Relaxed structures: LuPtSb

In LuPtSb, one Sb atom in 8 was replaced by As or Pb. All runs used one cell of 24 atoms, in which the atoms and the lattice relaxed.

LuPtSb (F-43m), relaxed in mBEEF (VASP):
{"group": "F-43m", "cell": {"a": 6.442}, "sites": [["Lu", "4a", 0, 0, 0], ["Pt", "4d", 0.25, 0.25, 0.75], ["Sb", "4b", 0, 0, 0.5]]}

As substituting for Sb in LuPtSb (F-43m), 1 in 8, relaxed in r2SCAN (our DFT code):
{"group": "F-43m", "cell": {"a": 12.945}, "sites": [["As", "4d", 0.25, 0.25, 0.75], ["Lu", "4a", 0, 0, 0], ["Lu", "4b", 0, 0, 0.5], ["Lu", "24g", 0.0026, 0.25, 0.75], ["Pt", "16e", 0.125, 0.125, 0.625], ["Pt", "16e", 0.1253, 0.1253, 0.1253], ["Sb", "4c", 0.25, 0.25, 0.25], ["Sb", "24f", 0, 0, 0.2492]]}

As substituting for Sb in LuPtSb (F-43m), 1 in 8, relaxed in PBEsol (our DFT code):
{"group": "F-43m", "cell": {"a": 12.86}, "sites": [["As", "4d", 0.25, 0.25, 0.75], ["Lu", "4a", 0, 0, 0], ["Lu", "4b", 0, 0, 0.5], ["Lu", "24g", 0.0024, 0.25, 0.75], ["Pt", "16e", 0.1253, 0.1253, 0.1253], ["Pt", "16e", 0.1255, 0.1255, 0.6255], ["Sb", "4c", 0.25, 0.25, 0.25], ["Sb", "24f", 0, 0, 0.2494]]}

As substituting for Sb in LuPtSb (F-43m), 1 in 8, relaxed in r2SCAN+SOC (our DFT code):
{"group": "F-43m", "cell": {"a": 12.927}, "sites": [["As", "4d", 0.25, 0.25, 0.75], ["Lu", "4a", 0, 0, 0], ["Lu", "4b", 0, 0, 0.5], ["Lu", "24g", 0.0026, 0.25, 0.75], ["Pt", "16e", 0.1251, 0.1251, 0.6251], ["Pt", "16e", 0.1253, 0.1253, 0.1253], ["Sb", "4c", 0.25, 0.25, 0.25], ["Sb", "24f", 0, 0, 0.2493]]}

As substituting for Sb in LuPtSb (F-43m), 1 in 8, relaxed in mBEEF (VASP):
{"group": "F-43m", "cell": {"a": 12.857}, "sites": [["As", "4d", 0.25, 0.25, 0.75], ["Lu", "4a", 0, 0, 0], ["Lu", "4b", 0, 0, 0.5], ["Lu", "24g", 0.0046, 0.25, 0.75], ["Pt", "16e", 0.1251, 0.1251, 0.6251], ["Pt", "16e", 0.1255, 0.1255, 0.1255], ["Sb", "4c", 0.25, 0.25, 0.25], ["Sb", "24f", 0, 0, 0.2489]]}

Pb substituting for Sb in LuPtSb (F-43m), 1 in 8, relaxed in r2SCAN (our DFT code):
{"group": "F-43m", "cell": {"a": 13.017}, "sites": [["Lu", "4a", 0, 0, 0], ["Lu", "4b", 0, 0, 0.5], ["Lu", "24g", 0.0007, 0.25, 0.75], ["Pb", "4d", 0.25, 0.25, 0.75], ["Pt", "16e", 0.1233, 0.1233, 0.6233], ["Pt", "16e", 0.1246, 0.1246, 0.1246], ["Sb", "4c", 0.25, 0.25, 0.25], ["Sb", "24f", 0, 0, 0.2505]]}

Pb substituting for Sb in LuPtSb (F-43m), 1 in 8, relaxed in PBEsol (our DFT code):
{"group": "F-43m", "cell": {"a": 12.931}, "sites": [["Lu", "4a", 0, 0, 0], ["Lu", "4b", 0, 0, 0.5], ["Lu", "24g", 0.0007, 0.25, 0.75], ["Pb", "4d", 0.25, 0.25, 0.75], ["Pt", "16e", 0.1232, 0.1232, 0.6232], ["Pt", "16e", 0.1246, 0.1246, 0.1246], ["Sb", "4c", 0.25, 0.25, 0.25], ["Sb", "24f", 0, 0, 0.2504]]}

Pb substituting for Sb in LuPtSb (F-43m), 1 in 8, relaxed in r2SCAN+SOC (our DFT code):
{"group": "F-43m", "cell": {"a": 12.995}, "sites": [["Lu", "4a", 0, 0, 0], ["Lu", "4b", 0, 0, 0.5], ["Lu", "24g", 0.0008, 0.25, 0.75], ["Pb", "4d", 0.25, 0.25, 0.75], ["Pt", "16e", 0.1232, 0.1232, 0.6232], ["Pt", "16e", 0.1247, 0.1247, 0.1247], ["Sb", "4c", 0.25, 0.25, 0.25], ["Sb", "24f", 0, 0, 0.2504]]}

Pb substituting for Sb in LuPtSb (F-43m), 1 in 8, relaxed in mBEEF (VASP):
{"group": "F-43m", "cell": {"a": 12.911}, "sites": [["Lu", "4a", 0, 0, 0], ["Lu", "4b", 0, 0, 0.5], ["Lu", "24g", 0.0013, 0.25, 0.75], ["Pb", "4d", 0.25, 0.25, 0.75], ["Pt", "16e", 0.123, 0.123, 0.623], ["Pt", "16e", 0.1248, 0.1248, 0.1248], ["Sb", "4c", 0.25, 0.25, 0.25], ["Sb", "24f", 0, 0, 0.2505]]}
